Relaxed structures: MnNiSSe

A uniaxial stress strained MnNiSSe along [100]. Positive strain is tensile. Indices refer to the conventional cell of the ordered crystal (Pmc21). The atoms and the rest of the lattice relaxed, so that the only stress is the imposed one.

MnNiSSe (Pmc21), -1% uniaxial strain along [100], spin-polarized, relaxed in PBEsol (VASP):
{"group": "Pmc2_1", "cell": {"a": 3.687, "b": 5.625, "c": 6.545}, "sites": [["Mn", "2b", 0.5, 0.2333, 0.0183], ["Ni", "2a", 0, 0.3962, 0.5122], ["S", "2a", 0, 0.2947, 0.8282], ["Se", "2b", 0.5, 0.1796, 0.3913]]}

MnNiSSe (Pmc21), -0.5% uniaxial strain along [100], spin-polarized, relaxed in PBEsol (VASP):
{"group": "Pmc2_1", "cell": {"a": 3.706, "b": 5.611, "c": 6.533}, "sites": [["Mn", "2b", 0.5, 0.2337, 0.0177], ["Ni", "2a", 0, 0.3963, 0.5122], ["S", "2a", 0, 0.2931, 0.8285], ["Se", "2b", 0.5, 0.1811, 0.3916]]}

MnNiSSe (Pmc21), +0.5% uniaxial strain along [100], spin-polarized, relaxed in PBEsol (VASP):
{"group": "Pmc2_1", "cell": {"a": 3.743, "b": 5.585, "c": 6.507}, "sites": [["Mn", "2b", 0.5, 0.2349, 0.0165], ["Ni", "2a", 0, 0.3955, 0.512], ["S", "2a", 0, 0.2907, 0.8296], ["Se", "2b", 0.5, 0.1832, 0.392]]}

MnNiSSe (Pmc21), +1% uniaxial strain along [100], spin-polarized, relaxed in PBEsol (VASP):
{"group": "Pmc2_1", "cell": {"a": 3.762, "b": 5.571, "c": 6.495}, "sites": [["Mn", "2b", 0.5, 0.2348, 0.0159], ["Ni", "2a", 0, 0.3962, 0.512], ["S", "2a", 0, 0.2885, 0.8298], ["Se", "2b", 0.5, 0.1853, 0.3923]]}

MnNiSSe (Pmc21), +1% uniaxial strain along [100], other dimensions held, spin-polarized, relaxed in PBEsol (VASP):
{"group": "Pmc2_1", "cell": {"a": 3.762, "b": 5.598, "c": 6.52}, "sites": [["Mn", "2b", 0.5, 0.2334, 0.0157], ["Ni", "2a", 0, 0.3956, 0.5122], ["S", "2a", 0, 0.2909, 0.8301], ["Se", "2b", 0.5, 0.1848, 0.3919]]}
